Relaxed structures: InSb

In InSb, every In atom was replaced by B, Al or Ga. Each began in the structure of InSb, and the atoms and the lattice relaxed within its symmetry.

InSb (F-43m), relaxed in revPBE (GPAW):
{"group": "F-43m", "cell": {"a": 6.666}, "sites": [["In", "4d", 0.25, 0.25, 0.75], ["Sb", "4a", 0, 0, 0]]}

InSb (F-43m), relaxed in PBEsol (CP2K):
{"group": "F-43m", "cell": {"a": 6.583}, "sites": [["In", "4d", 0.25, 0.25, 0.75], ["Sb", "4a", 0, 0, 0]]}

BSb (F-43m), relaxed in PBE (VASP):
{"group": "F-43m", "cell": {"a": 5.28}, "sites": [["B", "4d", 0.25, 0.25, 0.75], ["Sb", "4a", 0, 0, 0]]}

BSb (F-43m), relaxed in revPBE (GPAW):
{"group": "F-43m", "cell": {"a": 5.29}, "sites": [["B", "4d", 0.25, 0.25, 0.75], ["Sb", "4a", 0, 0, 0]]}

BSb (F-43m), relaxed in PBEsol (CP2K):
{"group": "F-43m", "cell": {"a": 5.284}, "sites": [["B", "4d", 0.25, 0.25, 0.75], ["Sb", "4a", 0, 0, 0]]}

AlSb (F-43m), relaxed in revPBE (GPAW):
{"group": "F-43m", "cell": {"a": 6.257}, "sites": [["Al", "4d", 0.25, 0.25, 0.75], ["Sb", "4a", 0, 0, 0]]}

AlSb (F-43m), relaxed in PBEsol (CP2K):
{"group": "F-43m", "cell": {"a": 6.226}, "sites": [["Al", "4d", 0.25, 0.25, 0.75], ["Sb", "4a", 0, 0, 0]]}

GaSb (F-43m), relaxed in revPBE (GPAW):
{"group": "F-43m", "cell": {"a": 6.259}, "sites": [["Ga", "4d", 0.25, 0.25, 0.75], ["Sb", "4a", 0, 0, 0]]}

GaSb (F-43m), relaxed in PBEsol (CP2K):
{"group": "F-43m", "cell": {"a": 6.176}, "sites": [["Ga", "4d", 0.25, 0.25, 0.75], ["Sb", "4a", 0, 0, 0]]}

GaSb (F-43m), held on the lattice of InSb, relaxed in PBE (VASP):
{"group": "F-43m", "cell": {"a": 6.635}, "sites": [["Ga", "4d", 0.25, 0.25, 0.75], ["Sb", "4a", 0, 0, 0]]}

GaSb (F-43m), held on the lattice of InSb, relaxed in revPBE (GPAW):
{"group": "F-43m", "cell": {"a": 6.666}, "sites": [["Ga", "4d", 0.25, 0.25, 0.75], ["Sb", "4a", 0, 0, 0]]}

GaSb (F-43m), held on the lattice of InSb, relaxed in PBEsol (CP2K):
{"group": "F-43m", "cell": {"a": 6.583}, "sites": [["Ga", "4d", 0.25, 0.25, 0.75], ["Sb", "4a", 0, 0, 0]]}
